Relaxed structures: V2MnCo9

The amount of Fe in V2MnCo9 was varied, by putting it in place of one Co atom (site 1 of 4) in cells of 24 and 12 atoms. In each cell the atoms and the lattice relaxed.

Fe substituting for Co (site 1 of 4) in V2MnCo9 (P4/mmm), 5.56% Fe, spin-polarized, relaxed in PBEsol (doubtful):
{"group": "I4/mmm", "cell": {"a": 4.893, "c": 20.738}, "sites": [["Co", "2b", 0, 0, 0.5], ["Co", "4e", 0, 0, 0.1659], ["Co", "4e", 0, 0, 0.3335], ["Co", "8f", 0.25, 0.25, 0.25], ["Co", "16m", 0.2493, 0.2493, 0.4183], ["Fe", "2a", 0, 0, 0], ["Mn", "4c", 0, 0.5, 0], ["V", "8g", 0, 0.5, 0.1667]]}

Fe substituting for Co (site 1 of 4) in V2MnCo9 (P4/mmm), 11.1% Fe, spin-polarized, relaxed in PBEsol (doubtful):
{"group": "P4/mmm", "cell": {"a": 3.464, "c": 10.359}, "sites": [["Co", "2e", 0, 0.5, 0.5], ["Co", "2h", 0.5, 0.5, 0.3327], ["Co", "4i", 0, 0.5, 0.1632], ["Fe", "1c", 0.5, 0.5, 0], ["Mn", "1a", 0, 0, 0], ["V", "2g", 0, 0, 0.3334]]}
